Relaxed structures from a DFT study of Ga on Dy's site in Dy2O3 (Ia-3)

They can include metastable forms and reference structures, such as a clean host or a free molecule. Learned potentials proposed many of the starting structures, and made any amorphous part.

A periodic cell (Dy31GaO48), relaxed in r2SCAN:
80
Lattice="0 0 -10.5989 0 10.5989 0 10.5989 0 0" pbc="T T T"
Ga 0.002 0.006 -10.595
Dy 7.995 2.248 -10.579
Dy 2.628 2.97 -10.575
O 9.205 9.29 -9.696
O 3.832 1.38 -9.554
O 6.816 3.919 -9.559
O 1.494 6.706 -9.567
O 9.698 1.39 -9.292
O 1.046 3.832 -9.221
O 6.351 6.814 -9.241
O 4.21 9.111 -9.235
O 1.306 9.7 -9.214
O 6.704 1.034 -9.105
O 3.927 4.253 -9.098
O 9.232 6.388 -9.112
Dy 0.02 7.997 -8.354
Dy 5.317 2.654 -8.294
Dy 2.97 0.025 -7.972
Dy 7.615 5.311 -7.96
Dy 8.348 10.577 -7.999
Dy 2.304 5.318 -7.947
Dy 0.025 2.631 -7.631
Dy 5.286 7.957 -7.619
O 1.379 1.047 -6.769
O 9.237 4.246 -6.816
O 3.923 6.354 -6.792
O 6.679 9.556 -6.82
O 4.252 1.503 -6.673
O 6.353 3.811 -6.678
O 1.041 6.817 -6.683
O 9.563 9.103 -6.708
O 9.109 1.366 -6.39
O 6.786 6.675 -6.357
O 3.784 9.238 -6.356
O 1.503 3.928 -6.347
Dy 5.298 0 -5.301
Dy 2.653 2.306 -5.282
Dy 7.955 2.982 -5.315
Dy 5.298 5.299 -5.302
Dy 10.597 5.299 -5.302
Dy 2.641 7.616 -5.291
Dy 7.944 8.292 -5.32
Dy -0.001 10.598 -5.302
O 9.093 6.668 -4.258
O 6.813 1.36 -4.247
O 3.809 3.924 -4.247
O 1.488 9.232 -4.217
O 1.033 1.494 -3.894
O 9.554 3.779 -3.921
O 4.243 6.787 -3.926
O 6.344 9.095 -3.931
O 3.918 1.042 -3.784
O 6.673 4.244 -3.813
O 1.358 6.353 -3.788
O 9.218 9.552 -3.835
Dy 5.309 2.641 -2.986
Dy 10.572 7.969 -2.972
Dy 8.291 5.281 -2.657
Dy 2.246 0.018 -2.603
Dy 2.98 5.287 -2.645
Dy 7.629 10.572 -2.631
Dy 10.575 2.602 -2.252
Dy 5.281 7.945 -2.31
O 1.365 4.21 -1.491
O 6.669 6.344 -1.507
O 3.894 9.565 -1.499
O 9.288 0.904 -1.393
O 6.387 1.489 -1.369
O 4.244 3.785 -1.363
O 9.55 6.767 -1.382
O 0.909 9.201 -1.316
O 9.101 3.893 -1.037
O 3.779 6.68 -1.046
O 6.766 9.218 -1.05
O 1.386 1.306 -0.9
Dy 5.298 5.3 -0.003
Dy 10.597 5.299 -0.003
Dy 7.968 7.63 -0.028
Dy 2.6 8.349 -0.025
Dy 5.298 10.598 -0.003

A periodic cell (Dy31GaO48, charge +2), relaxed in r2SCAN:
80
Lattice="0 0 -10.5989 0 10.5989 0 10.5989 0 0" pbc="T T T"
Ga 10.35 0.284 -10.598
Dy 7.923 2.31 -10.591
Dy 2.618 2.975 -10.571
Dy 0.001 5.285 -10.597
Dy 2.864 8.15 -10.582
O 1.197 9.633 -9.892
O 9.179 9.384 -9.691
O 3.826 1.381 -9.561
O 6.814 3.928 -9.549
O 1.514 6.706 -9.54
O 9.627 1.483 -9.277
O 1.043 3.834 -9.212
O 6.333 6.816 -9.243
O 4.219 9.111 -9.177
O 6.686 1.05 -9.107
O 3.925 4.263 -9.112
O 9.229 6.426 -9.095
Dy 10.573 7.957 -8.399
Dy 5.317 2.679 -8.3
Dy 8.314 0.003 -7.961
Dy 3.086 0.082 -7.913
Dy 2.313 5.312 -7.931
Dy 7.614 5.315 -7.946
Dy 0.021 2.648 -7.614
Dy 5.305 7.935 -7.58
O 1.379 0.954 -6.848
O 9.236 4.246 -6.825
O 3.914 6.363 -6.77
O 6.683 9.561 -6.804
O 4.251 1.472 -6.687
O 6.352 3.809 -6.681
O 1.03 6.841 -6.695
O 9.591 9.108 -6.732
O 9.141 1.356 -6.349
O 1.496 3.901 -6.342
O 6.803 6.67 -6.342
O 3.78 9.248 -6.324
Dy 2.648 2.3 -5.277
Dy 7.955 2.981 -5.313
Dy 0.003 5.294 -5.328
Dy 5.299 5.291 -5.303
Dy 2.637 7.622 -5.267
Dy 7.964 8.297 -5.339
Dy 0.013 10.58 -5.278
Dy 5.314 10.581 -5.272
O 6.803 1.358 -4.252
O 3.811 3.894 -4.269
O 9.131 6.692 -4.241
O 1.502 9.22 -4.01
O 1.055 1.493 -3.905
O 9.552 3.799 -3.938
O 4.235 6.77 -3.936
O 6.366 9.087 -3.948
O 3.905 1.028 -3.758
O 6.676 4.248 -3.805
O 1.349 6.332 -3.799
O 9.233 9.535 -3.817
Dy 5.312 2.643 -2.989
Dy 10.521 7.875 -3.011
Dy 2.985 5.247 -2.675
Dy 8.285 5.278 -2.655
Dy 7.613 10.572 -2.651
Dy 2.316 0.078 -2.553
Dy 5.321 7.922 -2.356
Dy 10.571 2.649 -2.293
O 1.355 4.226 -1.491
O 6.702 6.356 -1.5
O 3.905 9.503 -1.483
O 9.237 0.95 -1.418
O 6.361 1.487 -1.37
O 4.234 3.758 -1.371
O 9.572 6.799 -1.36
O 3.855 6.603 -1.093
O 6.764 9.224 -1.066
O 9.096 3.915 -1.044
O 1.289 1.325 -0.898
O 1.008 9.197 -0.78
Dy 5.316 0.011 -0.009
Dy 5.334 5.258 -0.024
Dy 7.944 7.657 -0.028

A periodic cell (Dy31GaO48, charge -2), relaxed in r2SCAN:
80
Lattice="0 0 -10.5989 0 10.5989 0 10.5989 0 0" pbc="T T T"
Ga 10.586 0.004 -10.593
Dy 7.953 7.61 -10.579
Dy 2.636 8.282 -10.573
O 3.793 1.375 -9.55
O 6.777 3.925 -9.563
O 1.496 6.635 -9.562
O 8.933 9.114 -9.366
O 1.05 3.792 -9.228
O 6.336 6.775 -9.222
O 4.312 9.113 -9.216
O 6.635 1.041 -9.104
O 9.394 1.634 -9.137
O 3.933 4.26 -9.099
O 9.219 6.283 -9.112
O 1.466 9.391 -8.959
Dy 5.294 2.641 -8.299
Dy 10.569 7.967 -8.285
Dy 8.279 0.027 -7.962
Dy 2.299 5.294 -7.961
Dy 7.606 5.279 -7.961
Dy 2.985 10.577 -7.957
Dy 10.577 2.642 -7.616
Dy 5.32 7.959 -7.607
O 1.372 1.052 -6.808
O 9.217 4.258 -6.782
O 3.934 6.34 -6.808
O 6.671 9.562 -6.777
O 4.259 1.503 -6.667
O 6.34 3.795 -6.666
O 1.036 6.776 -6.677
O 9.563 9.104 -6.631
O 9.109 1.384 -6.29
O 1.501 3.932 -6.341
O 6.803 6.664 -6.344
O 3.82 9.219 -6.341
Dy 5.296 -0.001 -5.301
Dy 10.597 0.001 -5.299
Dy 2.64 2.3 -5.306
Dy 7.957 2.994 -5.279
Dy 5.298 5.3 -5.302
Dy 10.596 5.298 -5.305
Dy 2.638 7.605 -5.325
Dy 7.957 8.299 -5.295
O 6.774 1.379 -4.264
O 3.792 3.936 -4.259
O 9.092 6.662 -4.267
O 1.487 9.218 -4.321
O 1.038 1.497 -3.966
O 9.561 3.823 -3.929
O 4.256 6.806 -3.937
O 6.335 9.096 -3.937
O 3.923 1.037 -3.823
O 6.661 4.257 -3.796
O 1.377 6.335 -3.829
O 9.223 9.549 -3.794
Dy 5.276 2.64 -2.995
Dy 0.02 7.953 -2.993
Dy 7.61 0.022 -2.646
Dy 2.991 5.324 -2.643
Dy 8.298 5.304 -2.644
Dy 2.313 10.568 -2.633
Dy 0.026 2.635 -2.319
Dy 5.304 7.959 -2.302
O 9.113 1.234 -1.664
O 1.382 4.312 -1.492
O 6.664 6.336 -1.506
O 1.243 8.921 -1.497
O 3.972 9.567 -1.497
O 6.283 1.49 -1.383
O 4.258 3.822 -1.383
O 9.547 6.807 -1.378
O 1.641 1.47 -1.212
O 6.807 9.224 -1.051
O 9.103 3.97 -1.037
O 3.825 6.672 -1.038
Dy 5.301 0 0
Dy 7.965 2.316 -0.031
Dy 2.642 2.985 -0.024
Dy 0.001 5.302 -0.003
Dy 5.299 5.298 -0.003

A periodic cell (Dy31GaO48, charge -1, atomic moments summing to 0.8 μB), relaxed in r2SCAN:
80
Lattice="0 0 -10.5989 0 10.5989 0 10.5989 0 0" pbc="T T T"
Dy 7.979 2.284 -10.595
Dy 2.605 8.324 -10.597
O 3.814 1.375 -9.553
O 6.796 3.923 -9.56
O 1.492 6.665 -9.572
O 9.098 9.227 -9.568
O 9.57 1.49 -9.24
O 1.049 3.809 -9.227
O 6.348 6.793 -9.232
O 4.271 9.111 -9.228
O 6.676 1.04 -9.104
O 3.929 4.254 -9.1
O 9.223 6.337 -9.117
O 1.399 9.527 -9.07
Dy 5.305 2.647 -8.296
Dy 0.004 7.987 -8.323
Dy 2.302 5.306 -7.956
Dy 7.614 5.295 -7.961
Dy 2.98 10.596 -7.963
Dy 8.319 10.593 -7.989
Dy 0.005 2.633 -7.626
Dy 5.306 7.958 -7.615
O 1.38 1.05 -6.787
O 9.231 4.249 -6.801
O 3.93 6.346 -6.801
O 6.678 9.559 -6.798
O 4.261 1.505 -6.665
O 6.348 3.803 -6.673
O 1.04 6.793 -6.68
O 9.561 9.101 -6.676
O 9.111 1.373 -6.35
O 1.503 3.929 -6.346
O 6.799 6.669 -6.349
O 3.809 9.228 -6.345
Dy 5.301 0 -5.3
Dy 2.648 2.303 -5.293
Dy 7.958 2.984 -5.302
Dy 0 5.298 -5.304
Dy 5.299 5.299 -5.303
Dy 2.64 7.611 -5.309
Dy 7.953 8.294 -5.308
Dy 0.003 10.596 -5.306
O 6.8 1.368 -4.252
O 3.803 3.929 -4.254
O 9.096 6.666 -4.261
O 1.491 9.225 -4.263
O 1.034 1.493 -3.926
O 9.556 3.799 -3.928
O 4.251 6.797 -3.933
O 6.345 9.098 -3.93
O 3.924 1.04 -3.801
O 6.669 4.25 -3.807
O 1.37 6.345 -3.808
O 9.225 9.551 -3.815
Dy 5.297 2.64 -2.988
Dy 0 7.961 -2.98
Dy 8.294 5.292 -2.652
Dy 2.276 -0.001 -2.612
Dy 2.986 5.303 -2.644
Dy 7.622 10.591 -2.639
Dy -0.001 2.616 -2.284
Dy 5.288 7.952 -2.304
O 9.241 1.013 -1.476
O 1.372 4.253 -1.497
O 6.665 6.34 -1.506
O 3.925 9.566 -1.496
O 6.352 1.491 -1.377
O 4.251 3.801 -1.372
O 9.548 6.782 -1.382
O 1.04 9.098 -1.382
O 6.785 9.221 -1.053
O 1.483 1.371 -1.035
O 9.101 3.917 -1.046
O 3.8 6.676 -1.043
Ga 10.555 0.043 -0.029
Dy 2.635 2.973 -0.001
Dy 5.295 5.301 -0.002
Dy 10.597 5.297 -0.003
Dy 7.963 7.62 -0.005
Dy 5.3 10.597 -0.001

A periodic cell (Dy31GaO48), relaxed in r2SCAN:
80
Lattice="0 0 -10.5989 0 10.5989 0 10.5989 0 0" pbc="T T T"
Dy 0.03 0.022 -10.581
Dy 7.934 2.303 -10.597
Dy 2.635 2.95 -10.558
Dy 5.301 5.285 -10.591
Dy 7.952 7.612 -10.592
Dy 2.679 8.29 -10.594
Dy 5.266 10.566 -10.559
O 6.793 3.921 -9.556
O 1.503 6.681 -9.551
O 9.148 9.234 -9.552
O 4.347 8.979 -9.353
O 3.615 1.208 -9.295
O 9.552 1.502 -9.221
O 1.044 3.808 -9.231
O 6.36 6.78 -9.221
O 6.653 1.038 -9.101
O 3.923 4.216 -9.094
O 9.246 6.362 -9.095
O 1.491 9.62 -9.018
Dy 0.031 7.962 -8.286
Dy 5.276 2.616 -8.244
Ga 2.798 0 -7.952
Dy 8.297 0 -7.951
Dy 2.314 5.299 -7.952
Dy 7.611 5.3 -7.952
Dy 5.275 7.984 -7.659
Dy 0.033 2.636 -7.616
O 1.493 0.98 -6.883
O 9.245 4.238 -6.808
O 3.922 6.384 -6.81
O 6.653 9.56 -6.803
O 6.363 3.82 -6.683
O 1.045 6.792 -6.672
O 9.553 9.098 -6.681
O 3.615 9.395 -6.606
O 4.351 1.625 -6.548
O 1.503 3.918 -6.353
O 9.148 1.365 -6.35
O 6.792 6.678 -6.348
Dy 5.262 0.033 -5.345
Dy 2.68 2.309 -5.309
Dy 7.952 2.987 -5.311
Dy 0 5.294 -5.304
Dy 5.3 5.313 -5.312
Dy 2.636 7.648 -5.342
Dy 7.934 8.295 -5.306
Dy 0.03 10.578 -5.32
O 6.784 1.362 -4.278
O 9.105 6.676 -4.256
O 1.505 9.223 -4.251
O 3.802 3.939 -4.244
O 1.034 1.49 -3.955
O 4.243 6.831 -3.958
O 9.552 3.804 -3.929
O 6.332 9.109 -3.934
O 3.919 1.034 -3.789
O 6.67 4.255 -3.814
O 1.383 6.358 -3.827
O 9.237 9.565 -3.819
Dy 5.294 2.644 -2.997
Dy 10.597 7.953 -2.989
Dy 7.595 0 -2.653
Dy 2.985 5.3 -2.652
Dy 8.287 5.299 -2.652
Dy 2.302 10.597 -2.653
Dy 10.595 2.645 -2.314
Dy 5.293 7.955 -2.31
O 9.237 1.032 -1.485
O 1.383 4.239 -1.48
O 6.67 6.345 -1.492
O 3.919 9.565 -1.512
O 6.331 1.491 -1.371
O 9.552 6.796 -1.375
O 4.242 3.767 -1.347
O 1.032 9.109 -1.347
O 1.505 1.375 -1.054
O 3.803 6.661 -1.059
O 9.104 3.923 -1.047
O 6.783 9.237 -1.027
Dy 0 5.304 -0.001

A periodic cell (Dy31GaO48, charge +2), relaxed in r2SCAN:
80
Lattice="0 0 -10.5989 0 10.5989 0 10.5989 0 0" pbc="T T T"
Dy 5.305 0.05 -10.576
Dy 7.944 2.32 -10.581
Dy 2.612 2.998 -10.584
Dy 5.299 5.282 -10.582
Dy 10.592 5.31 -10.582
Dy 7.975 7.615 -10.586
O 3.637 1.287 -9.451
O 6.773 3.905 -9.527
O 1.482 6.71 -9.526
O 9.143 9.236 -9.541
O 9.534 1.507 -9.216
O 1.04 3.826 -9.212
O 6.369 6.779 -9.215
O 6.638 1.038 -9.067
O 3.922 4.232 -9.076
O 9.238 6.367 -9.069
O 4.241 8.999 -9.087
O 1.458 9.731 -9.099
Dy 0.022 7.983 -8.269
Dy 5.261 2.62 -8.233
Ga 2.686 0.328 -8.112
Dy 7.644 5.244 -7.951
Dy 2.312 5.306 -7.941
Dy 8.295 10.592 -7.941
O 3.781 9.393 -7.684
Dy 0 2.654 -7.617
Dy 5.456 7.81 -7.571
O 1.423 1 -6.894
O 9.227 4.221 -6.787
O 6.669 9.51 -6.758
O 4.165 1.394 -6.684
O 3.942 6.405 -6.742
O 1.031 6.774 -6.655
O 9.554 9.097 -6.653
O 6.323 3.752 -6.64
O 9.13 1.356 -6.33
O 1.504 3.912 -6.344
O 6.851 6.605 -6.311
Dy 5.414 0.109 -5.295
Dy 2.664 2.299 -5.297
Dy 7.975 2.986 -5.282
Dy 5.313 5.27 -5.251
Dy 10.574 5.268 -5.302
Dy 7.971 8.278 -5.264
Dy 0.014 10.579 -5.305
Dy 2.572 7.485 -5.232
O 6.801 1.36 -4.255
O 1.604 9.224 -4.315
O 3.807 3.908 -4.229
O 9.122 6.666 -4.226
O 1.061 1.476 -3.95
O 9.553 3.804 -3.916
O 4.248 6.796 -3.902
O 6.317 9.123 -3.923
O 3.967 1.013 -3.809
O 6.673 4.232 -3.773
O 1.393 6.331 -3.82
O 9.254 9.553 -3.79
Dy 5.291 2.657 -2.957
Dy 10.595 7.939 -2.977
Dy 2.333 0.01 -2.641
Dy 3.006 5.286 -2.604
Dy 8.286 5.298 -2.626
Dy 7.614 10.583 -2.611
Dy 10.598 2.653 -2.312
Dy 5.286 7.956 -2.274
O 9.212 1.062 -1.495
O 1.37 4.266 -1.48
O 6.668 6.359 -1.475
O 9.563 6.812 -1.365
O 1.036 9.111 -1.377
O 3.919 9.558 -1.389
O 6.312 1.472 -1.339
O 4.246 3.788 -1.341
O 1.499 1.387 -1.069
O 9.104 3.934 -1.023
O 3.794 6.686 -1.004
O 6.768 9.246 -0.987
Dy 10.596 0.041 -0.006
Dy 2.576 8.305 -0.001

A periodic cell (Dy31GaO48, charge +4), relaxed in r2SCAN:
80
Lattice="0 0 -10.5989 0 10.5989 0 10.5989 0 0" pbc="T T T"
O 6.788 3.954 -9.558
O 3.677 1.345 -9.452
O 1.461 6.721 -9.535
O 9.122 9.24 -9.542
O 9.524 1.516 -9.253
O 1.006 3.865 -9.262
O 6.299 6.85 -9.234
O 4.163 9.15 -9.188
O 6.654 1.051 -9.125
O 3.897 4.262 -9.127
O 9.198 6.371 -9.092
O 1.375 9.732 -9.038
Ga 2.989 10.476 -8.594
Dy 5.294 2.684 -8.368
Dy 10.582 7.957 -8.266
Dy 8.295 0.013 -7.961
Dy 2.292 5.306 -7.966
Dy 7.574 5.353 -7.985
Dy 10.438 2.826 -7.705
Dy 5.301 7.941 -7.645
O 9.15 4.295 -6.823
O 3.884 6.44 -6.787
O 6.615 9.569 -6.804
O 6.29 3.779 -6.689
O 0.996 6.738 -6.663
O 2.957 10.537 -6.653
O 9.526 9.11 -6.649
O 4.451 1.786 -6.51
O 9.266 1.393 -6.38
O 1.443 3.761 -6.423
O 6.746 6.675 -6.364
O 3.665 9.357 -6.243
Dy 5.385 0.097 -5.252
Dy 7.945 2.986 -5.287
Dy 5.263 5.338 -5.294
Dy 10.554 5.279 -5.287
Dy 7.913 8.259 -5.305
Dy 2.718 2.389 -5.202
Dy 2.537 7.538 -5.24
Dy 10.505 10.51 -5.178
O 9.085 6.66 -4.264
O 6.839 1.373 -4.247
O 3.775 3.952 -4.229
O 1.459 9.198 -4.24
O 1.057 1.478 -4.015
O 9.522 3.791 -3.946
O 4.212 6.808 -3.931
O 6.332 9.131 -3.941
O 3.958 1.067 -3.772
O 6.653 4.252 -3.846
O 1.341 6.312 -3.805
O 9.209 9.543 -3.791
Dy 10.566 7.92 -2.962
Dy 5.306 2.68 -2.949
Dy 8.249 5.304 -2.651
Dy 2.321 10.593 -2.656
Dy 7.605 -0.001 -2.628
Dy 2.978 5.308 -2.62
Dy 10.587 2.661 -2.349
Dy 5.283 7.958 -2.33
O 9.225 1.062 -1.525
O 1.351 4.265 -1.505
O 6.644 6.362 -1.504
O 3.916 9.553 -1.475
O 6.332 1.495 -1.37
O 4.231 3.808 -1.361
O 9.511 6.808 -1.373
O 1.028 9.093 -1.356
O 1.494 1.378 -1.075
O 9.098 3.937 -1.066
O 3.783 6.686 -1.049
O 6.774 9.246 -1.035
Dy 5.343 0.003 -0.052
Dy 2.616 8.242 -0.065
Dy 10.56 0.031 -0.046
Dy 7.946 2.336 -0.027
Dy 2.59 3.023 -0.02
Dy 5.277 5.321 -0.019
Dy 10.572 5.337 -0.031
Dy 7.936 7.633 -0.01

A periodic cell (Dy31GaO48, charge -2), relaxed in r2SCAN:
80
Lattice="0 0 -10.5989 0 10.5989 0 10.5989 0 0" pbc="T T T"
Dy 7.944 2.292 -10.595
Dy 5.297 5.313 -10.581
Dy 7.942 7.599 -10.596
Dy 2.67 8.291 -10.576
Dy 0.01 10.58 -10.598
Dy 5.295 10.567 -10.562
O 4.009 1.535 -9.833
O 6.8 3.917 -9.562
O 1.502 6.645 -9.562
O 9.08 9.216 -9.553
O 4.399 8.901 -9.37
O 9.569 1.492 -9.227
O 1.041 3.801 -9.226
O 6.388 6.76 -9.211
O 1.299 9.467 -9.173
O 6.709 1.024 -9.094
O 3.921 4.284 -9.098
O 9.241 6.325 -9.115
Dy 5.275 2.603 -8.316
Dy -0.001 7.936 -8.293
Dy 2.306 5.297 -7.947
Dy 7.602 5.297 -7.948
Ga 2.823 10.573 -7.944
Dy 8.308 10.596 -7.946
Dy 0.003 2.654 -7.6
Dy 5.277 7.989 -7.584
O 9.244 4.27 -6.782
O 3.921 6.318 -6.797
O 6.704 9.569 -6.8
O 1.298 1.12 -6.71
O 6.39 3.84 -6.687
O 1.04 6.792 -6.669
O 9.566 9.099 -6.665
O 4.417 1.714 -6.511
O 9.079 1.378 -6.34
O 1.505 3.946 -6.333
O 6.798 6.68 -6.335
O 3.973 9.093 -6.11
Dy 0.007 0.015 -5.292
Dy 5.293 0.034 -5.337
Dy 2.671 2.301 -5.319
Dy 7.94 2.997 -5.304
Dy 0.007 5.301 -5.294
Dy 5.295 5.279 -5.318
Dy 2.672 7.598 -5.288
Dy 7.942 8.3 -5.297
O 9.097 6.668 -4.254
O 1.488 9.221 -4.256
O 6.827 1.389 -4.227
O 3.801 3.935 -4.242
O 1.038 1.485 -3.893
O 9.553 3.804 -3.923
O 4.27 6.766 -3.914
O 6.372 9.108 -3.919
O 3.927 1.045 -3.774
O 6.671 4.258 -3.803
O 1.365 6.342 -3.785
O 9.23 9.548 -3.796
Dy 5.301 2.638 -2.982
Dy 0.002 7.956 -2.995
Dy 3.002 5.3 -2.651
Dy 8.291 5.296 -2.649
Dy 2.31 10.598 -2.646
Dy 7.609 10.597 -2.649
Dy 0.002 2.638 -2.301
Dy 5.304 7.958 -2.315
O 9.233 1.043 -1.497
O 1.363 4.258 -1.516
O 6.672 6.336 -1.496
O 3.928 9.546 -1.52
O 6.379 1.488 -1.382
O 4.271 3.838 -1.389
O 9.555 6.788 -1.375
O 1.038 9.108 -1.399
O 3.803 6.663 -1.056
O 6.828 9.205 -1.072
O 1.487 1.375 -1.035
O 9.096 3.925 -1.044
Dy 2.674 3.003 -0.014
Dy 0.005 5.292 -0.001

A periodic cell (Dy31GaO48, charge -1, atomic moments summing to 0.8 μB), relaxed in r2SCAN:
80
Lattice="0 0 -10.5989 0 10.5989 0 10.5989 0 0" pbc="T T T"
Dy 2.634 2.98 -10.596
Dy 5.291 5.305 -10.574
Dy 7.932 7.608 -10.581
Dy 5.251 10.561 -10.544
O 6.784 3.919 -9.558
O 1.493 6.69 -9.559
O 9.126 9.232 -9.563
O 3.679 1.315 -9.493
O 4.376 8.913 -9.362
O 9.543 1.511 -9.244
O 1.03 3.817 -9.24
O 6.375 6.758 -9.207
O 6.654 1.039 -9.102
O 3.907 4.233 -9.104
O 9.247 6.357 -9.091
O 1.411 9.64 -9.114
Dy 5.263 2.615 -8.263
Dy 0.024 7.962 -8.297
Ga 2.712 0.099 -8.087
Dy 8.299 0.004 -7.96
Dy 2.299 5.301 -7.951
Dy 7.599 5.304 -7.946
Dy 10.596 2.665 -7.627
Dy 5.26 7.992 -7.581
O 1.419 1.044 -6.905
O 9.237 4.257 -6.794
O 3.916 6.298 -6.8
O 6.708 9.57 -6.808
O 6.377 3.822 -6.69
O 1.035 6.793 -6.677
O 9.566 9.104 -6.69
O 4.391 1.672 -6.522
O 9.128 1.373 -6.356
O 1.492 3.923 -6.353
O 6.793 6.673 -6.329
O 3.988 9.062 -6.086
Dy 5.282 0.011 -5.337
Dy 2.685 2.305 -5.326
Dy 7.945 2.985 -5.305
Dy 5.298 5.286 -5.31
Dy 10.597 5.301 -5.301
Dy 2.673 7.581 -5.28
Dy 7.939 8.302 -5.306
Dy 0.027 10.578 -5.329
O 9.1 6.677 -4.256
O 1.483 9.206 -4.258
O 6.825 1.382 -4.224
O 3.795 3.92 -4.242
O 1.031 1.486 -3.964
O 9.546 3.81 -3.931
O 4.264 6.747 -3.898
O 6.381 9.097 -3.903
O 3.918 1.043 -3.782
O 6.671 4.25 -3.805
O 1.356 6.322 -3.775
O 9.242 9.572 -3.824
Dy 5.296 2.631 -2.991
Dy 10.592 7.951 -2.995
Dy 8.279 5.306 -2.653
Dy 2.301 10.593 -2.671
Dy 2.993 5.281 -2.641
Dy 7.596 10.592 -2.645
Dy 10.59 2.65 -2.327
Dy 5.298 7.952 -2.311
O 9.22 1.055 -1.503
O 1.358 4.245 -1.492
O 6.665 6.34 -1.486
O 3.912 9.557 -1.519
O 6.323 1.48 -1.36
O 4.25 3.787 -1.357
O 9.536 6.801 -1.371
O 1.026 9.107 -1.374
O 1.483 1.378 -1.076
O 9.094 3.93 -1.051
O 3.794 6.657 -1.048
O 6.788 9.224 -1.027
Dy 10.595 0.018 -0.028
Dy 7.917 2.308 -0.005
Dy 10.589 5.31 -0.009
Dy 2.679 8.293 -0.001

A periodic cell (Dy31GaO48, charge +1, atomic moments summing to 0.8 μB), relaxed in r2SCAN:
80
Lattice="0 0 -10.5989 0 10.5989 0 10.5989 0 0" pbc="T T T"
Dy 0.025 0.021 -10.585
Dy 2.623 2.97 -10.567
Dy 5.29 10.578 -10.578
O 6.796 3.932 -9.555
O 1.495 6.679 -9.552
O 9.151 9.233 -9.551
O 4.327 8.985 -9.335
O 3.628 1.19 -9.245
O 9.556 1.499 -9.221
O 1.041 3.813 -9.228
O 6.346 6.801 -9.223
O 6.658 1.041 -9.107
O 3.922 4.211 -9.099
O 9.231 6.357 -9.091
O 1.492 9.612 -9.019
Dy 5.303 2.641 -8.283
Dy 0.024 7.955 -8.285
Dy 7.614 5.301 -7.953
Ga 2.773 10.588 -7.952
Dy 8.299 10.598 -7.95
Dy 2.311 5.3 -7.949
Dy 0.025 2.643 -7.616
Dy 5.289 7.972 -7.637
O 1.509 0.986 -6.875
O 9.229 4.237 -6.807
O 3.922 6.393 -6.804
O 6.658 9.555 -6.793
O 6.341 3.793 -6.678
O 1.042 6.787 -6.673
O 9.556 9.098 -6.68
O 4.354 1.641 -6.555
O 3.633 9.423 -6.626
O 9.154 1.363 -6.347
O 1.495 3.918 -6.35
O 6.793 6.665 -6.349
Dy 5.292 0.002 -5.311
Dy 2.646 2.326 -5.278
Dy 7.961 2.977 -5.298
Dy 5.293 5.315 -5.298
Dy 10.592 5.296 -5.302
Dy 2.623 7.633 -5.331
Dy 7.948 8.287 -5.304
Dy 0.026 10.573 -5.314
O 6.781 1.354 -4.28
O 9.104 6.672 -4.252
O 1.514 9.226 -4.255
O 3.801 3.937 -4.243
O 4.241 6.828 -3.955
O 1.034 1.488 -3.947
O 9.554 3.797 -3.928
O 6.334 9.105 -3.932
O 3.924 1.034 -3.803
O 6.67 4.25 -3.814
O 1.385 6.358 -3.832
O 9.239 9.56 -3.818
Dy 5.295 2.647 -2.991
Dy 10.597 7.949 -2.988
Dy 2.98 5.3 -2.65
Dy 2.307 10.595 -2.65
Dy 8.284 5.298 -2.65
Dy 7.606 10.597 -2.649
Dy 10.595 2.647 -2.31
Dy 5.292 7.95 -2.309
O 9.24 1.032 -1.483
O 1.385 4.237 -1.471
O 6.668 6.348 -1.49
O 3.924 9.566 -1.501
O 6.334 1.488 -1.37
O 9.551 6.798 -1.373
O 1.036 9.108 -1.352
O 4.241 3.77 -1.348
O 3.802 6.663 -1.058
O 1.519 1.372 -1.044
O 9.104 3.923 -1.048
O 6.779 9.239 -1.022
Dy 7.947 2.305 0
Dy 5.295 5.289 -0.004
Dy 10.591 5.304 -0.001
Dy 7.96 7.617 0
Dy 2.654 8.276 -0.013

A periodic cell (Dy31GaO48, charge +3, atomic moments summing to 0.9 μB), relaxed in r2SCAN:
80
Lattice="0 0 -10.5989 0 10.5989 0 10.5989 0 0" pbc="T T T"
O 6.792 3.965 -9.575
O 1.468 6.72 -9.538
O 9.122 9.242 -9.547
O 3.678 1.338 -9.442
O 9.525 1.522 -9.253
O 1.01 3.861 -9.261
O 6.29 6.857 -9.228
O 4.161 9.15 -9.183
O 6.655 1.055 -9.122
O 3.899 4.262 -9.127
O 9.2 6.371 -9.094
O 1.376 9.724 -9.052
Ga 2.983 10.471 -8.57
Dy 5.313 2.698 -8.366
Dy 10.578 7.95 -8.274
Dy 8.297 0.009 -7.966
Dy 2.293 5.307 -7.971
Dy 7.56 5.349 -7.975
Dy 10.438 2.827 -7.701
Dy 5.3 7.954 -7.628
O 9.162 4.3 -6.827
O 3.887 6.429 -6.791
O 6.623 9.579 -6.799
O 6.307 3.796 -6.695
O 1.001 6.736 -6.668
O 9.534 9.109 -6.653
O 2.925 10.535 -6.636
O 4.454 1.788 -6.499
O 9.265 1.39 -6.381
O 1.45 3.758 -6.423
O 6.741 6.69 -6.359
O 3.66 9.348 -6.234
Dy 5.369 0.067 -5.252
Dy 7.937 2.996 -5.299
Dy 5.279 5.325 -5.308
Dy 10.555 5.281 -5.287
Dy 7.91 8.268 -5.311
Dy 2.708 2.376 -5.194
Dy 2.547 7.538 -5.248
Dy 10.514 10.506 -5.184
O 6.832 1.372 -4.257
O 9.087 6.662 -4.269
O 3.773 3.944 -4.234
O 1.46 9.194 -4.239
O 1.051 1.476 -4.012
O 9.523 3.793 -3.95
O 4.216 6.802 -3.934
O 6.335 9.123 -3.933
O 3.956 1.067 -3.767
O 6.652 4.258 -3.842
O 1.339 6.311 -3.804
O 9.21 9.548 -3.794
Dy 5.314 2.682 -2.955
Dy 10.568 7.917 -2.968
Dy 8.252 5.303 -2.654
Dy 2.314 10.593 -2.655
Dy 7.601 0.005 -2.633
Dy 2.977 5.307 -2.624
Dy 10.584 2.664 -2.342
Dy 5.282 7.956 -2.328
O 9.217 1.065 -1.526
O 1.355 4.262 -1.502
O 6.646 6.364 -1.503
O 3.917 9.557 -1.474
O 6.324 1.493 -1.37
O 4.235 3.806 -1.363
O 9.51 6.809 -1.376
O 1.026 9.091 -1.36
O 1.491 1.376 -1.079
O 9.102 3.94 -1.068
O 3.779 6.686 -1.049
O 6.774 9.248 -1.032
Dy 2.616 8.25 -0.065
Dy 5.344 0.005 -0.038
Dy 10.559 0.035 -0.048
Dy 7.94 2.339 -0.029
Dy 2.593 3.016 -0.021
Dy 5.279 5.32 -0.018
Dy 10.57 5.335 -0.03
Dy 7.936 7.631 -0.002
